Relaxed structures: SnGe

The outermost plane of Sn on both faces of a (100) film of SnGe was replaced by Si, Ta or Pb. The film has 16 atoms in its cell. They relaxed, at the in-plane lattice that an earlier step gave it.

A (100) film of SnGe, about 11 Å thick, relaxed in PBEsol (our DFT code):
16
Lattice="5.3363 0 0 0 6.4187 0 0 0 22.2815" pbc="T T F"
Sn 0 4.907 6.253
Ge 2.668 3.245 6.818
Sn 2.668 6.302 7.309
Ge 0 2.897 8.162
Sn 0 0.173 8.913
Ge 2.668 3.734 9.306
Sn 2.668 1.123 10.335
Ge 0 4.152 10.405
Ge 0 1.992 11.877
Sn 2.668 5.021 11.947
Ge 2.668 2.409 12.976
Sn 0 5.971 13.368
Ge 0 3.247 14.12
Sn 2.668 6.26 14.973
Ge 2.668 2.898 15.463
Sn 0 1.237 16.029

A (100) film of SnGe, about 11 Å thick, relaxed in PBE (VASP):
16
Lattice="5.3363 0 0 0 6.4187 0 0 0 22.2815" pbc="T T F"
Sn 0 4.91 6.088
Ge 2.668 3.227 6.728
Sn 2.668 6.331 7.166
Ge 0 2.911 8.093
Sn 0 0.152 8.81
Ge 2.668 3.754 9.249
Sn 2.668 1.124 10.298
Ge 0 4.175 10.389
Ge 0 1.969 11.893
Sn 2.668 5.02 11.984
Ge 2.668 2.39 13.033
Sn 0 5.992 13.471
Ge 0 3.233 14.189
Sn 2.668 6.231 15.116
Ge 2.668 2.916 15.554
Sn 0 1.234 16.193

A (100) film of SnGe, about 11 Å thick, relaxed in r2SCAN (our DFT code):
16
Lattice="5.3363 0 0 0 6.4187 0 0 0 22.2815" pbc="T T F"
Sn 0 4.908 6.147
Ge 2.668 3.184 6.842
Sn 2.668 6.152 7.25
Ge 0 2.859 8.049
Sn 0 0.163 8.847
Ge 2.668 3.668 9.327
Sn 2.668 1.054 10.265
Ge 0 4.075 10.299
Ge 0 2.069 11.982
Sn 2.668 5.089 12.017
Ge 2.668 2.476 12.955
Sn 0 5.981 13.434
Ge 0 3.285 14.232
Sn 2.668 6.411 15.032
Ge 2.668 2.96 15.439
Sn 0 1.236 16.135

A (100) film of SnGe, about 11 Å thick, with Si for the outermost Sn, relaxed in PBEsol (our DFT code):
16
Lattice="5.3363 0 0 0 6.4187 0 0 0 22.7768" pbc="T T F"
Ge 2.668 2.16 7.545
Sn 2.668 5.809 7.519
Si 0 4.957 7.594
Ge 0 2.508 7.822
Ge 2.668 3.876 9.65
Sn 0 0.096 9.812
Ge 0 3.702 10.124
Sn 2.668 1.146 10.297
Sn 2.668 4.998 12.48
Ge 0 2.442 12.652
Sn 0 6.048 12.965
Ge 2.668 2.267 13.127
Ge 0 3.636 14.955
Si 0 1.187 15.183
Ge 2.668 3.983 15.232
Sn 2.668 0.335 15.258

A (100) film of SnGe, about 11 Å thick, with Si for the outermost Sn, relaxed in r2SCAN (our DFT code):
16
Lattice="5.3363 0 0 0 6.4187 0 0 0 22.7768" pbc="T T F"
Ge 2.668 2.151 7.428
Sn 2.668 5.815 7.401
Si 0 5.027 7.487
Ge 0 2.602 7.749
Ge 2.668 3.821 9.564
Sn 0 6.41 9.813
Ge 0 3.663 10.112
Sn 2.668 1.122 10.158
Sn 2.668 5.022 12.618
Ge 0 2.481 12.665
Sn 0 6.153 12.964
Ge 2.668 2.323 13.213
Ge 0 3.542 15.028
Si 0 1.117 15.29
Ge 2.668 3.993 15.349
Sn 2.668 0.329 15.375

A (100) film of SnGe, about 11 Å thick, with Ta for the outermost Sn, relaxed in PBEsol (our DFT code):
16
Lattice="5.3363 0 0 0 6.4187 0 0 0 22.7768" pbc="T T F"
Ge 2.668 4.385 7.153
Ge 0 1.815 7.519
Sn 2.668 0.631 7.692
Ta 0 4.352 8.079
Ge 2.668 3.884 9.571
Sn 0 0.017 9.921
Ge 0 2.87 10.111
Sn 2.668 1.305 10.628
Sn 2.668 4.839 12.149
Ge 0 3.274 12.666
Sn 0 6.127 12.856
Ge 2.668 2.26 13.205
Ta 0 1.792 14.698
Sn 2.668 5.513 15.085
Ge 0 4.329 15.258
Ge 2.668 1.759 15.624

A (100) film of SnGe, about 11 Å thick, with Ta for the outermost Sn, relaxed in r2SCAN (our DFT code):
16
Lattice="5.3363 0 0 0 6.4187 0 0 0 22.7768" pbc="T T F"
Ge 2.668 4.49 7.23
Ge 0 1.847 7.486
Sn 2.668 0.752 7.6
Ta 0 4.38 8.081
Ge 2.668 3.875 9.628
Sn 0 0.085 9.908
Ge 0 2.909 10.105
Sn 2.668 1.288 10.571
Sn 2.668 4.856 12.206
Ge 0 3.235 12.672
Sn 0 6.059 12.869
Ge 2.668 2.268 13.149
Ta 0 1.764 14.696
Sn 2.668 5.392 15.177
Ge 0 4.297 15.291
Ge 2.668 1.654 15.547

A (100) film of SnGe, about 11 Å thick, with Pb for the outermost Sn, relaxed in PBEsol (our DFT code):
16
Lattice="5.3363 0 0 0 6.4187 0 0 0 22.7768" pbc="T T F"
Pb 0 4.923 6.364
Ge 2.668 3.188 7.105
Sn 2.668 6.258 7.597
Ge 0 2.882 8.381
Sn 0 0.175 9.156
Ge 2.668 3.728 9.572
Sn 2.668 1.119 10.577
Ge 0 4.143 10.631
Ge 0 2.001 12.146
Sn 2.668 5.025 12.2
Ge 2.668 2.416 13.205
Sn 0 5.969 13.621
Ge 0 3.261 14.396
Sn 2.668 6.305 15.18
Ge 2.668 2.956 15.672
Pb 0 1.221 16.413

A (100) film of SnGe, about 11 Å thick, with Pb for the outermost Sn, relaxed in PBE (VASP):
16
Lattice="5.3363 0 0 0 6.4187 0 0 0 22.7768" pbc="T T F"
Pb 0 4.92 6.195
Ge 2.668 3.169 7.014
Sn 2.668 6.307 7.442
Ge 0 2.896 8.322
Sn 0 0.149 9.045
Ge 2.668 3.753 9.512
Sn 2.668 1.125 10.542
Ge 0 4.174 10.619
Ge 0 1.97 12.158
Sn 2.668 5.019 12.234
Ge 2.668 2.391 13.265
Sn 0 5.995 13.732
Ge 0 3.248 14.455
Sn 2.668 6.255 15.335
Ge 2.668 2.975 15.763
Pb 0 1.224 16.582

A (100) film of SnGe, about 11 Å thick, with Pb for the outermost Sn, relaxed in r2SCAN (our DFT code):
16
Lattice="5.3363 0 0 0 6.4187 0 0 0 22.7768" pbc="T T F"
Pb 0 4.934 6.265
Ge 2.668 3.148 7.114
Sn 2.668 6.102 7.581
Ge 0 2.838 8.267
Sn 0 0.173 9.108
Ge 2.668 3.674 9.584
Sn 2.668 1.063 10.526
Ge 0 4.062 10.52
Ge 0 2.082 12.256
Sn 2.668 5.081 12.251
Ge 2.668 2.47 13.193
Sn 0 5.971 13.669
Ge 0 3.306 14.51
Sn 2.668 0.042 15.196
Ge 2.668 2.996 15.663
Pb 0 1.21 16.512
